Relaxed structures: Ti3Sn

In Ti3Sn, one Sn atom in 8 was replaced by Li, Mo or Au. All runs used one cell of 32 atoms, in which the atoms and the lattice relaxed.

Li substituting for Sn in Ti3Sn (Pm-3m), 1 in 8, relaxed in r2SCAN:
{"group": "Pm-3m", "cell": {"a": 8.282}, "sites": [["Li", "1a", 0, 0, 0], ["Sn", "1b", 0.5, 0.5, 0.5], ["Sn", "3c", 0, 0.5, 0.5], ["Sn", "3d", 0, 0, 0.5], ["Ti", "12i", 0, 0.2495, 0.2495], ["Ti", "12j", 0.25, 0.25, 0.5]]}

Li substituting for Sn in Ti3Sn (Pm-3m), 1 in 8, relaxed in PBEsol:
{"group": "Pm-3m", "cell": {"a": 8.198}, "sites": [["Li", "1a", 0, 0, 0], ["Sn", "1b", 0.5, 0.5, 0.5], ["Sn", "3c", 0, 0.5, 0.5], ["Sn", "3d", 0, 0, 0.5], ["Ti", "12i", 0, 0.2492, 0.2492], ["Ti", "12j", 0.2499, 0.2499, 0.5]]}

Li substituting for Sn in Ti3Sn (Pm-3m), 1 in 8, relaxed in HISS:
{"group": "Pm-3m", "cell": {"a": 8.26}, "sites": [["Li", "1a", 0, 0, 0], ["Sn", "1b", 0.5, 0.5, 0.5], ["Sn", "3c", 0, 0.5, 0.5], ["Sn", "3d", 0, 0, 0.5], ["Ti", "12i", 0, 0.2503, 0.2503], ["Ti", "12j", 0.2496, 0.2496, 0.5]]}

Li substituting for Sn in Ti3Sn (Pm-3m), 1 in 8, relaxed in HSE06:
{"group": "Pm-3m", "cell": {"a": 8.266}, "sites": [["Li", "1a", 0, 0, 0], ["Sn", "1b", 0.5, 0.5, 0.5], ["Sn", "3c", 0, 0.5, 0.5], ["Sn", "3d", 0, 0, 0.5], ["Ti", "12i", 0, 0.2501, 0.2501], ["Ti", "12j", 0.2499, 0.2499, 0.5]]}

Mo substituting for Sn in Ti3Sn (Pm-3m), 1 in 8, relaxed in r2SCAN:
{"group": "Pm-3m", "cell": {"a": 8.283}, "sites": [["Mo", "1a", 0, 0, 0], ["Sn", "1b", 0.5, 0.5, 0.5], ["Sn", "3c", 0, 0.5, 0.5], ["Sn", "3d", 0, 0, 0.5], ["Ti", "12i", 0, 0.2431, 0.2431], ["Ti", "12j", 0.2484, 0.2484, 0.5]]}

Mo substituting for Sn in Ti3Sn (Pm-3m), 1 in 8, relaxed in PBEsol:
{"group": "Pm-3m", "cell": {"a": 8.201}, "sites": [["Mo", "1a", 0, 0, 0], ["Sn", "1b", 0.5, 0.5, 0.5], ["Sn", "3c", 0, 0.5, 0.5], ["Sn", "3d", 0, 0, 0.5], ["Ti", "12i", 0, 0.2434, 0.2434], ["Ti", "12j", 0.2485, 0.2485, 0.5]]}

Mo substituting for Sn in Ti3Sn (Pm-3m), 1 in 8, relaxed in HISS:
{"group": "Pm-3m", "cell": {"a": 8.264}, "sites": [["Mo", "1a", 0, 0, 0], ["Sn", "1b", 0.5, 0.5, 0.5], ["Sn", "3c", 0, 0.5, 0.5], ["Sn", "3d", 0, 0, 0.5], ["Ti", "12i", 0, 0.2422, 0.2422], ["Ti", "12j", 0.2492, 0.2492, 0.5]]}

Mo substituting for Sn in Ti3Sn (Pm-3m), 1 in 8, relaxed in HSE06:
{"group": "Pm-3m", "cell": {"a": 8.269}, "sites": [["Mo", "1a", 0, 0, 0], ["Sn", "1b", 0.5, 0.5, 0.5], ["Sn", "3c", 0, 0.5, 0.5], ["Sn", "3d", 0, 0, 0.5], ["Ti", "12i", 0, 0.2427, 0.2427], ["Ti", "12j", 0.2486, 0.2486, 0.5]]}

Au substituting for Sn in Ti3Sn (Pm-3m), 1 in 8, relaxed in r2SCAN:
{"group": "Pm-3m", "cell": {"a": 8.278}, "sites": [["Au", "1a", 0, 0, 0], ["Sn", "1b", 0.5, 0.5, 0.5], ["Sn", "3c", 0, 0.5, 0.5], ["Sn", "3d", 0, 0, 0.5], ["Ti", "12i", 0, 0.2481, 0.2481], ["Ti", "12j", 0.2494, 0.2494, 0.5]]}

Au substituting for Sn in Ti3Sn (Pm-3m), 1 in 8, relaxed in PBEsol:
{"group": "Pm-3m", "cell": {"a": 8.197}, "sites": [["Au", "1a", 0, 0, 0], ["Sn", "1b", 0.5, 0.5, 0.5], ["Sn", "3c", 0, 0.5, 0.5], ["Sn", "3d", 0, 0, 0.5], ["Ti", "12i", 0, 0.2482, 0.2482], ["Ti", "12j", 0.2494, 0.2494, 0.5]]}

Au substituting for Sn in Ti3Sn (Pm-3m), 1 in 8, relaxed in HISS:
{"group": "Pm-3m", "cell": {"a": 8.258}, "sites": [["Au", "1a", 0, 0, 0], ["Sn", "1b", 0.5, 0.5, 0.5], ["Sn", "3c", 0, 0.5, 0.5], ["Sn", "3d", 0, 0, 0.5], ["Ti", "12i", 0, 0.2489, 0.2489], ["Ti", "12j", 0.2486, 0.2486, 0.5]]}

Au substituting for Sn in Ti3Sn (Pm-3m), 1 in 8, relaxed in HSE06:
{"group": "Pm-3m", "cell": {"a": 8.265}, "sites": [["Au", "1a", 0, 0, 0], ["Sn", "1b", 0.5, 0.5, 0.5], ["Sn", "3c", 0, 0.5, 0.5], ["Sn", "3d", 0, 0, 0.5], ["Ti", "12i", 0, 0.2486, 0.2486], ["Ti", "12j", 0.2493, 0.2493, 0.5]]}
